Relaxed structures from a DFT study of Hf on Ga's site in GaN (P63mc)

They can include metastable forms, forms that only their symmetry keeps from distorting, and reference structures, such as a clean host or a free molecule. Many lattices were held, and may come from another functional.

A supercell with the defect (35 Ga, 1 Hf and 36 N atoms, charge +1), relaxed in r2SCAN:
72
Lattice="9.567 0 0 4.7835 8.2853 0 0 0 10.3854" pbc="T T T"
Ga 3.231 1.845 0.01
Ga 6.336 1.845 0.01
Ga 4.783 4.603 0.002
Ga 7.948 4.637 0.01
Ga 11.186 4.637 0.01
Ga 6.395 7.326 0.01
Ga 12.739 7.326 0.01
Ga 9.567 7.364 0.004
N 3.188 1.84 1.96
N 6.379 1.84 1.96
N 9.567 1.841 2.007
N 4.783 4.603 1.954
N 7.973 4.602 1.96
N 11.16 4.602 1.96
N 6.378 7.366 1.96
N 9.567 7.364 1.956
N 12.756 7.366 1.96
Ga 1.62 0.905 2.637
Ga 4.783 0.916 2.604
Ga 7.947 0.905 2.637
Ga 3.193 3.684 2.602
Ga 6.374 3.684 2.602
Ga 9.567 3.711 2.637
Ga 4.783 6.439 2.602
Ga 7.976 6.446 2.604
Ga 11.158 6.446 2.604
N 1.595 0.92 4.577
N 4.783 0.918 4.553
N 7.971 0.92 4.577
N 3.191 3.683 4.552
N 6.376 3.683 4.552
N 9.567 3.683 4.577
N 4.783 6.442 4.552
N 7.974 6.444 4.553
N 11.16 6.445 4.553
Ga 3.198 1.847 5.192
Ga 6.369 1.847 5.192
Ga 9.567 1.841 5.208
Ga 4.783 4.603 5.195
Ga 7.963 4.608 5.192
Ga 11.171 4.608 5.192
Ga 6.377 7.353 5.192
Ga 9.567 7.364 5.194
Ga 12.756 7.353 5.192
N 3.198 1.846 7.145
N 6.369 1.846 7.145
N 7.963 4.608 7.145
N 11.171 4.607 7.145
N 6.378 7.353 7.145
N 12.756 7.353 7.145
N 9.567 1.84 7.194
N 4.783 4.602 7.152
N 9.567 7.364 7.15
Ga 1.626 0.902 7.744
Ga 7.941 0.902 7.744
Ga 9.567 3.718 7.744
Ga 4.783 0.918 7.783
Ga 3.192 3.684 7.787
Ga 6.375 3.684 7.787
Ga 4.783 6.44 7.787
Ga 7.974 6.445 7.783
Ga 11.159 6.445 7.783
N 1.668 0.878 9.718
N 4.783 0.914 9.741
N 7.899 0.878 9.718
N 3.186 3.68 9.748
N 6.381 3.68 9.748
N 9.567 3.767 9.718
N 4.783 6.447 9.748
N 7.978 6.447 9.74
N 11.156 6.447 9.74
Hf 9.567 1.841 10.353

A supercell with the defect (95 Ga, 1 Hf and 96 N atoms, charge +1), relaxed in r2SCAN:
192
Lattice="12.756 0 0 6.378 11.047 0 0 0 15.5782" pbc="T T T"
Ga 3.246 1.846 0.006
Ga 6.378 1.844 0.002
Ga 9.511 1.845 0.006
Ga 4.791 4.607 0
Ga 7.967 4.607 0
Ga 14.383 4.65 0.006
Ga 11.132 4.65 0.005
Ga 6.379 7.358 0
Ga 9.565 7.364 0.002
Ga 12.757 7.372 0.001
Ga 15.948 7.363 0.002
Ga 7.999 10.076 0.005
Ga 11.168 10.123 0.001
Ga 14.345 10.123 0.001
Ga 17.515 10.076 0.006
N 3.19 1.84 1.957
N 6.377 1.842 1.956
N 9.565 1.84 1.957
N 12.755 1.84 1.996
N 4.783 4.602 1.955
N 7.973 4.602 1.955
N 11.16 4.603 1.957
N 14.351 4.603 1.957
N 6.378 7.364 1.955
N 9.566 7.363 1.956
N 12.756 7.363 1.956
N 15.946 7.363 1.956
N 7.973 10.125 1.957
N 11.16 10.126 1.956
N 14.351 10.126 1.956
N 17.538 10.124 1.957
Ga 1.623 0.903 2.631
Ga 4.79 0.917 2.604
Ga 7.965 0.917 2.604
Ga 11.132 0.903 2.631
Ga 3.193 3.684 2.605
Ga 6.378 3.683 2.6
Ga 9.562 3.684 2.605
Ga 12.756 3.715 2.63
Ga 4.784 6.443 2.6
Ga 7.971 6.443 2.6
Ga 11.16 6.451 2.604
Ga 14.351 6.45 2.604
Ga 6.378 9.2 2.605
Ga 9.572 9.201 2.604
Ga 12.756 9.205 2.599
Ga 15.939 9.2 2.604
N 1.598 0.92 4.567
N 4.784 0.921 4.555
N 7.974 0.921 4.555
N 11.16 0.92 4.567
N 3.189 3.682 4.556
N 6.379 3.683 4.552
N 9.569 3.682 4.556
N 12.757 3.685 4.567
N 4.785 6.445 4.552
N 7.973 6.445 4.552
N 11.162 6.444 4.555
N 14.351 6.444 4.555
N 6.379 9.208 4.556
N 9.568 9.207 4.556
N 12.757 9.206 4.552
N 15.946 9.207 4.556
Ga 3.195 1.843 5.205
Ga 6.379 1.843 5.196
Ga 9.563 1.843 5.205
Ga 12.757 1.841 5.204
Ga 4.786 4.604 5.195
Ga 7.972 4.604 5.195
Ga 11.158 4.607 5.205
Ga 14.355 4.606 5.204
Ga 6.379 7.363 5.195
Ga 9.567 7.364 5.196
Ga 12.757 7.367 5.196
Ga 15.947 7.364 5.196
Ga 7.974 10.122 5.205
Ga 11.164 10.126 5.196
Ga 14.35 10.126 5.196
Ga 17.54 10.122 5.205
N 6.377 1.841 7.149
N 4.783 4.603 7.148
N 7.971 4.603 7.148
N 6.377 7.364 7.149
N 9.566 7.364 7.149
N 12.755 7.365 7.149
N 15.945 7.364 7.149
N 11.161 10.126 7.149
N 14.349 10.126 7.149
N 3.187 1.84 7.157
N 9.567 1.84 7.157
N 12.755 1.841 7.157
N 11.162 4.602 7.157
N 14.349 4.602 7.156
N 7.972 10.127 7.157
N 17.539 10.127 7.157
Ga 1.593 0.92 7.797
Ga 4.785 0.919 7.788
Ga 7.969 0.919 7.788
Ga 11.161 0.92 7.796
Ga 3.191 3.684 7.789
Ga 6.377 3.683 7.788
Ga 9.564 3.684 7.789
Ga 12.755 3.681 7.796
Ga 4.783 6.443 7.788
Ga 7.971 6.443 7.788
Ga 11.161 6.446 7.788
Ga 14.35 6.446 7.788
Ga 6.377 9.202 7.789
Ga 9.569 9.204 7.788
Ga 12.755 9.205 7.788
Ga 15.942 9.204 7.788
N 4.786 0.92 9.743
N 7.971 0.92 9.743
N 3.192 3.685 9.744
N 6.379 3.684 9.744
N 9.565 3.685 9.744
N 4.784 6.445 9.744
N 7.973 6.445 9.744
N 11.162 6.447 9.744
N 14.351 6.447 9.743
N 6.379 9.203 9.745
N 9.57 9.206 9.744
N 12.757 9.207 9.744
N 15.943 9.206 9.743
N 1.593 0.922 9.759
N 11.164 0.922 9.759
N 12.756 3.681 9.759
Ga 3.197 1.845 10.374
Ga 6.378 1.844 10.379
Ga 9.56 1.845 10.374
Ga 12.756 1.842 10.395
Ga 4.787 4.605 10.382
Ga 7.97 4.605 10.382
Ga 11.156 4.609 10.375
Ga 14.358 4.609 10.374
Ga 6.379 7.362 10.382
Ga 9.567 7.365 10.38
Ga 12.757 7.367 10.381
Ga 15.947 7.365 10.38
Ga 7.974 10.119 10.375
Ga 11.163 10.127 10.381
Ga 14.35 10.127 10.381
Ga 17.539 10.119 10.374
N 3.2 1.846 12.334
N 6.377 1.843 12.337
N 9.554 1.846 12.334
N 4.784 4.603 12.341
N 7.97 4.603 12.341
N 11.151 4.61 12.335
N 14.36 4.61 12.334
N 6.377 7.363 12.341
N 9.564 7.363 12.337
N 12.755 7.365 12.339
N 15.946 7.363 12.337
N 7.973 10.114 12.335
N 11.161 10.126 12.339
N 14.349 10.126 12.339
N 17.537 10.113 12.334
N 12.755 1.84 12.39
Ga 1.629 0.9 12.934
Ga 11.125 0.899 12.933
Ga 12.756 3.722 12.935
Ga 4.792 0.918 12.973
Ga 7.962 0.918 12.973
Ga 3.194 3.685 12.975
Ga 6.377 3.683 12.978
Ga 9.561 3.685 12.975
Ga 4.783 6.444 12.978
Ga 7.971 6.444 12.978
Ga 11.158 6.453 12.974
Ga 14.352 6.453 12.974
Ga 6.377 9.199 12.975
Ga 9.573 9.199 12.974
Ga 12.755 9.205 12.977
Ga 15.937 9.199 12.973
N 1.674 0.878 14.911
N 4.801 0.915 14.932
N 7.956 0.915 14.932
N 11.082 0.875 14.911
N 3.189 3.682 14.937
N 6.379 3.682 14.936
N 9.57 3.682 14.937
N 12.759 3.772 14.911
N 4.784 6.445 14.936
N 7.974 6.445 14.936
N 11.159 6.462 14.932
N 14.354 6.462 14.932
N 6.379 9.209 14.938
N 9.581 9.194 14.932
N 12.756 9.206 14.935
N 15.932 9.194 14.932
Hf 12.754 1.84 15.536

A supercell with the defect (35 Ga, 1 Hf and 36 N atoms, charge +1), relaxed in HSE06 with r2SCAN's correction to the forces for the k-mesh:
72
Lattice="9.5511 0 0 4.7755 8.2715 0 0 0 10.3603" pbc="T T T"
Ga 3.229 1.845 0.007
Ga 6.327 1.845 0.007
Ga 4.778 4.598 0
Ga 7.936 4.633 0.007
Ga 11.17 4.633 0.007
Ga 6.387 7.315 0.007
Ga 12.719 7.315 0.007
Ga 9.553 7.355 0.002
N 4.773 4.593 1.948
N 9.548 7.35 1.95
N 3.18 1.835 1.954
N 6.366 1.835 1.954
N 9.548 1.835 2
N 7.957 4.592 1.954
N 11.139 4.592 1.954
N 6.364 7.351 1.954
N 12.732 7.351 1.954
Ga 1.616 0.901 2.627
Ga 4.773 0.913 2.596
Ga 7.93 0.901 2.627
Ga 3.185 3.677 2.594
Ga 6.361 3.677 2.594
Ga 9.549 3.705 2.627
Ga 4.773 6.426 2.594
Ga 7.961 6.434 2.596
Ga 11.137 6.433 2.596
N 4.778 0.92 4.541
N 3.188 3.68 4.54
N 6.368 3.679 4.54
N 4.778 6.434 4.54
N 7.964 6.437 4.541
N 11.144 6.437 4.541
N 1.596 0.921 4.565
N 7.961 0.921 4.565
N 9.554 3.68 4.564
Ga 3.195 1.846 5.177
Ga 6.36 1.846 5.177
Ga 9.553 1.84 5.19
Ga 4.778 4.597 5.18
Ga 7.952 4.603 5.177
Ga 11.155 4.603 5.177
Ga 6.369 7.344 5.177
Ga 12.737 7.343 5.177
Ga 9.553 7.355 5.179
N 3.19 1.841 7.127
N 6.356 1.841 7.127
N 4.773 4.593 7.134
N 7.947 4.598 7.127
N 11.15 4.598 7.127
N 6.364 7.339 7.127
N 9.548 7.35 7.132
N 12.732 7.339 7.127
N 9.549 1.836 7.175
Ga 1.621 0.899 7.72
Ga 7.925 0.899 7.72
Ga 9.549 3.711 7.72
Ga 4.773 0.915 7.762
Ga 3.184 3.676 7.766
Ga 6.362 3.676 7.766
Ga 4.773 6.428 7.766
Ga 7.959 6.433 7.762
Ga 11.138 6.433 7.762
N 1.667 0.879 9.694
N 4.778 0.916 9.716
N 7.889 0.879 9.693
N 3.183 3.677 9.724
N 6.373 3.677 9.724
N 9.554 3.763 9.694
N 4.778 6.439 9.724
N 7.967 6.439 9.716
N 11.141 6.439 9.716
Hf 9.554 1.84 10.324

A supercell with the defect (35 Ga, 1 Hf and 36 N atoms, charge +1), relaxed in PBEsol with r2SCAN's correction to the forces for the k-mesh:
72
Lattice="9.5416 0 0 4.7708 8.2633 0 0 0 10.3637" pbc="T T T"
Ga 3.225 1.844 0.009
Ga 6.322 1.844 0.009
Ga 4.774 4.593 0.001
Ga 7.929 4.628 0.009
Ga 11.16 4.627 0.009
Ga 6.381 7.309 0.009
Ga 9.545 7.348 0.003
Ga 12.708 7.309 0.009
N 4.768 4.588 1.948
N 9.539 7.342 1.949
N 3.177 1.833 1.954
N 6.359 1.834 1.954
N 9.538 1.833 2.001
N 7.949 4.587 1.954
N 11.128 4.587 1.954
N 6.358 7.343 1.954
N 12.72 7.343 1.954
Ga 1.613 0.901 2.628
Ga 4.768 0.911 2.598
Ga 7.922 0.901 2.628
Ga 3.182 3.673 2.596
Ga 6.354 3.673 2.596
Ga 9.539 3.7 2.628
Ga 4.768 6.42 2.596
Ga 7.953 6.427 2.598
Ga 11.125 6.427 2.598
N 4.774 0.919 4.541
N 3.185 3.676 4.541
N 6.362 3.676 4.541
N 4.774 6.427 4.541
N 7.956 6.431 4.541
N 11.133 6.431 4.541
N 1.595 0.92 4.565
N 7.953 0.92 4.565
N 9.545 3.677 4.565
Ga 3.192 1.845 5.18
Ga 6.354 1.845 5.18
Ga 9.544 1.839 5.193
Ga 4.774 4.593 5.183
Ga 7.944 4.599 5.18
Ga 11.144 4.598 5.18
Ga 6.363 7.337 5.18
Ga 9.544 7.348 5.183
Ga 12.725 7.337 5.18
N 3.187 1.839 7.128
N 6.348 1.84 7.128
N 4.768 4.588 7.135
N 7.939 4.593 7.128
N 11.139 4.593 7.128
N 6.358 7.331 7.128
N 9.539 7.342 7.134
N 12.72 7.331 7.128
N 9.539 1.833 7.174
Ga 1.619 0.898 7.725
Ga 7.917 0.897 7.724
Ga 9.539 3.706 7.725
Ga 4.768 0.914 7.766
Ga 3.181 3.672 7.77
Ga 6.355 3.672 7.77
Ga 4.768 6.421 7.769
Ga 7.951 6.426 7.766
Ga 11.127 6.426 7.766
N 1.668 0.878 9.694
N 4.774 0.915 9.718
N 7.878 0.877 9.693
N 3.181 3.674 9.725
N 6.367 3.674 9.725
N 9.545 3.762 9.694
N 4.774 6.433 9.725
N 7.96 6.433 9.718
N 11.13 6.432 9.718
Hf 9.544 1.838 10.329
